K2CdBr2Cl2 (C2/m)

K2CdBr2Cl2 was modelled from K2CdBr4 (C2/m) by replacing 50% of the Br by Cl in an ordered pattern.

How was it computed?
We optimised the atoms and lattice with plane-wave HSE06 in our DFT code, keeping the symmetry. We then ran LAK (VASP) on the result. For comparison we relaxed it with r2SCAN (our DFT code) and the machine-learned potential PET-OMAD-S.

Computing times, on virtual CPUs of a shared AMD EPYC server
Method | k-points | One run
HSE06 (our DFT code) | 5×5×5 | 76 s on 2 CPUs
r2SCAN (our DFT code) | 6×6×6 | 70 s on 1 CPU
LAK (VASP) | 6×6×6 | not given
DD-r2SCANH (our DFT code) | 3×3×3 | 72 s on 1 CPU
PET-OMAD-S | n/a | under 1 s on 1 CPU
One run is the wall time to compute the 7-atom cell from scratch, at fixed geometry with those k-points, plus any analysis of its bands, orbitals and charges, which differs between methods. One run of DD-r2SCANH (our DFT code) leaves out the run for its permittivity. Semilocal runs correct the energies, forces and stresses of HSE06 (our DFT code) for a coarse k-mesh, and a single run's time leaves them out.

The formation energy's elemental references include the Br2 molecule.

What does the calculation predict?
Property | Method and value
Band gap (eV) | HSE06 gives 4.53, r2SCAN gives 3.91, LAK gives 4.09
Formation energy (eV/atom) | HSE06 gives −1.634, r2SCAN gives −1.777, PET-OMAD-S gives −1.539
Volume per atom (Å³) | HSE06 gives 31.39, r2SCAN gives 30.62, PET-OMAD-S gives 29.85
Bulk modulus (GPa) | PET-OMAD-S gives 19
Harmonic-mean electron mass (m_e) | r2SCAN gives 0.405
Shear modulus (GPa) | PET-OMAD-S gives 9

In HSE06 the gap is indirect. The hybrid DD-r2SCANH in our DFT code disagrees on the band gap, giving 6.38 eV. vdW-DF2 typically makes a semiconductor's gap 1.0 eV too narrow. VdW-DF2 in the program VASP disagrees on the band gap, giving 2.73 eV.

What is known of its stability?
At 0 K, HSE06 finds no imaginary vibration at the zone centre.

Where are the atoms?
The crystal is monoclinic, C2/m (No. 12), with a = 14.688 Å, b = 4.184 Å, c = 8.302 Å, β = 120.5°. Its sites are K 4i (0.3572, 0, 0.322); Cl 4i (0.0315, 0, 0.330); Br 4i (0.6543, 0, 0.098); Cd 2a (0, 0, 0). Cd has 4 Br at 2.88 and 2 Cl at 2.54 Å.